Relaxed structures: AgIn2

Hydrostatic pressure was applied to AgIn2. The atoms and the lattice relaxed at each pressure.

AgIn2 (R3m), unstable to distortion according to a learned potential, relaxed in PBE (VASP):
{"group": "R3m", "cell": {"a": 3.428, "c": 21.043}, "sites": [["Ag", "3a", 0, 0, 0.7779], ["In", "3a", 0, 0, 0.0058], ["In", "3a", 0, 0, 0.2163]]}

AgIn2 (R3m), at 0.5 GPa, relaxed in PBE (VASP):
{"group": "R3m", "cell": {"a": 3.409, "c": 21.031}, "sites": [["Ag", "3a", 0, 0, 0.7779], ["In", "3a", 0, 0, 0.0057], ["In", "3a", 0, 0, 0.2164]]}

AgIn2 (R3m), at 1 GPa, relaxed in PBE (VASP):
{"group": "R3m", "cell": {"a": 3.391, "c": 21.026}, "sites": [["Ag", "3a", 0, 0, 0.7779], ["In", "3a", 0, 0, 0.0055], ["In", "3a", 0, 0, 0.2166]]}

AgIn2 (R3m), at 1.5 GPa, relaxed in PBE (VASP):
{"group": "R3m", "cell": {"a": 3.374, "c": 21.02}, "sites": [["Ag", "3a", 0, 0, 0.7779], ["In", "3a", 0, 0, 0.0054], ["In", "3a", 0, 0, 0.2167]]}

AgIn2 (R3m), at 2 GPa, relaxed in PBE (VASP):
{"group": "R3m", "cell": {"a": 3.36, "c": 20.999}, "sites": [["Ag", "3a", 0, 0, 0.2221], ["In", "3a", 0, 0, 0.7832], ["In", "3a", 0, 0, 0.9947]]}
